Relaxed structures: AuAg5

One point defect at a time was put into AuAg5: Ag vacancy (site 2 of 3); Ag interstitial. The perfect cell has 24 atoms. Its lattice was held, and the atoms relaxed.

AuAg5 (P-3m1), relaxed in PBEsol (VASP):
{"group": "P-3m1", "cell": {"a": 2.858, "c": 14.134}, "sites": [["Ag", "1a", 0, 0, 0], ["Ag", "2d", "1/3", "2/3", 0.3319], ["Ag", "2d", "1/3", "2/3", 0.8336], ["Au", "1b", 0, 0, 0.5]]}

A neutral Ag vacancy (site 2 of 3) in AuAg5 (P-3m1), 24-atom cell, relaxed in PBEsol (VASP):
{"group": "P-3m1", "cell": {"a": 5.716, "c": 14.134}, "sites": [["Ag", "2d", "1/3", "2/3", 0.3324], ["Ag", "2d", "1/3", "2/3", 0.8349], ["Ag", "3e", 0, 0.5, 0], ["Ag", "6i", 0.166, 0.332, 0.1643], ["Ag", "6i", 0.1665, 0.333, 0.6689], ["Au", "1b", 0, 0, 0.5], ["Au", "3f", 0, 0.5, 0.5]]}

A neutral Ag interstitial in AuAg5 (P-3m1), 24-atom cell, relaxed in PBEsol (VASP):
25
Lattice="5.7163 0 0 -2.8582 4.9505 0 0 0 14.134" pbc="T T T"
Ag 1.429 2.51 0.178
Ag 0.106 4.872 0.302
Ag 2.752 4.872 0.302
Ag -0.014 1.629 2.37
Ag 2.872 1.629 2.37
Ag -1.429 4.065 2.371
Ag 1.429 4.071 2.459
Ag 1.429 0.77 4.597
Ag 4.287 0.758 4.605
Ag 0.007 3.272 4.558
Ag 2.851 3.272 4.558
Au -1.429 2.484 6.657
Au 1.429 2.461 6.781
Au -0.013 4.859 6.907
Au 2.871 4.859 6.907
Ag -0.163 1.757 8.828
Ag 3.021 1.757 8.828
Ag 1.429 4.231 9.326
Ag -1.429 4.252 9.498
Ag 1.429 1.882 10.635
Ag 4.287 1.071 11.513
Ag 0.002 3.524 11.943
Ag 2.857 3.524 11.943
Ag 1.429 0.608 12.604
Ag 4.287 2.417 14.1
